Computed properties of La2Ir4GePb3 (P-4m2)

La2Ir4GePb3 was modelled from La2Ir4GeSi3 (P-4m2) by replacing Si by Pb.

VASP relaxed the cell in r2SCAN, with PBE PAW potentials (Ge_d, La, Ir, Pb_d), a 500 eV cutoff, Gaussian smearing of 0.1 eV. A copy was also relaxed with PBEsol (VASP) and the machine-learned potential PET-MAD-S 1.6.

Computing times, on virtual CPUs of a shared Intel Xeon server
Method | k-points | One run
r2SCAN (VASP) | 8×8×4 | not given
r2SCAN (GPAW) | 8×8×4 | 10 min on 8 CPUs
PBEsol (VASP) | 8×8×4 | not given
TM (VASP) | 8×8×4 | not given
PET-MAD-S 1.6 | n/a | under 1 s on 1 CPU
One run is the wall time to compute the 10-atom cell from scratch, at fixed geometry with those k-points, plus any analysis of its bands, orbitals and charges, which differs between methods.

A machine-learned potential finds that this structure, once disturbed, distorts and gains at least 38 meV per atom. The density of states is a broadened average over interpolated bands, and can be 20% or more from the value at the Fermi level itself. The k-mesh alone can make changes of about 3% in the density of states, so its trend here is hardly resolved.

{"space_group": "P-4m2 (No. 115)", "abc_angstrom": [4.523, 4.523, 10.923], "angles": [90, 90, 90], "sites": [["Pb", "1d", 0, 0, 0.5], ["Pb", "2g", 0.5, 0, 0.1353], ["Ge", "1c", 0.5, 0.5, 0.5], ["La", "2g", 0, 0.5, 0.2588], ["Ir", "1a", 0, 0, 0], ["Ir", "1b", 0.5, 0.5, 0], ["Ir", "2g", 0.5, 0, 0.3785]]}

Formation energy (eV/atom): r2SCAN gives −0.365, PBEsol gives −0.239, PET-MAD-S 1.6 gives −0.349
Volume per atom (Å³): r2SCAN gives 22.35, PBEsol gives 21.85, PET-MAD-S 1.6 gives 22.17
Density of states at E_F (states/eV per atom): r2SCAN gives 0.53, PBEsol gives 0.57

It has no band gap in r2SCAN.

At 0 K, PET-MAD-S 1.6 finds it unstable, with imaginary vibration in a supercell of 40 atoms (down to 30i cm⁻¹).